Relaxed structures: CdSe

In CdSe, one Cd atom in 16 was replaced by Ge, Ru or Pt. All runs used one cell of 32 atoms, in which the atoms and the lattice relaxed.

Ge substituting for Cd in CdSe (F-43m), 1 in 16, relaxed in r2SCAN:
{"group": "I-43m", "cell": {"a": 12.293}, "sites": [["Cd", "6b", 0, 0, 0.5], ["Cd", "24g", 0.0001, 0.2511, 0.7489], ["Ge", "2a", 0, 0, 0], ["Se", "8c", 0.127, 0.127, 0.873], ["Se", "24g", 0.1244, 0.1244, 0.3746]]}

Ge substituting for Cd in CdSe (F-43m), 1 in 16, relaxed in PBEsol:
{"group": "I-43m", "cell": {"a": 12.19}, "sites": [["Cd", "6b", 0, 0, 0.5], ["Cd", "24g", 0.0001, 0.251, 0.251], ["Ge", "2a", 0, 0, 0], ["Se", "8c", 0.1268, 0.1268, 0.8732], ["Se", "24g", 0.1245, 0.1245, 0.3746]]}

Ru substituting for Cd in CdSe (F-43m), 1 in 16, spin-polarized, relaxed in r2SCAN:
{"group": "I-43m", "cell": {"a": 12.213}, "sites": [["Cd", "6b", 0, 0, 0.5], ["Cd", "24g", 0.001, 0.2477, 0.7523], ["Ru", "2a", 0, 0, 0], ["Se", "8c", 0.1167, 0.1167, 0.8833], ["Se", "24g", 0.125, 0.3741, 0.6259]]}

Ru substituting for Cd in CdSe (F-43m), 1 in 16, spin-polarized, relaxed in PBEsol:
{"group": "I-43m", "cell": {"a": 12.109}, "sites": [["Cd", "6b", 0, 0, 0.5], ["Cd", "24g", 0.0009, 0.2478, 0.7522], ["Ru", "2a", 0, 0, 0], ["Se", "8c", 0.1148, 0.1148, 0.8852], ["Se", "24g", 0.1251, 0.3741, 0.6259]]}

Pt substituting for Cd in CdSe (F-43m), 1 in 16, relaxed in r2SCAN:
{"group": "I-43m", "cell": {"a": 12.21}, "sites": [["Cd", "6b", 0, 0, 0.5], ["Cd", "24g", 0.0016, 0.2478, 0.7522], ["Pt", "2a", 0, 0, 0], ["Se", "8c", 0.1176, 0.1176, 0.8824], ["Se", "24g", 0.1255, 0.3744, 0.6256]]}

Pt substituting for Cd in CdSe (F-43m), 1 in 16, relaxed in PBEsol:
{"group": "I-43m", "cell": {"a": 12.113}, "sites": [["Cd", "6b", 0, 0, 0.5], ["Cd", "24g", 0.0019, 0.2481, 0.7519], ["Pt", "2a", 0, 0, 0], ["Se", "8c", 0.117, 0.117, 0.883], ["Se", "24g", 0.1254, 0.1254, 0.3741]]}
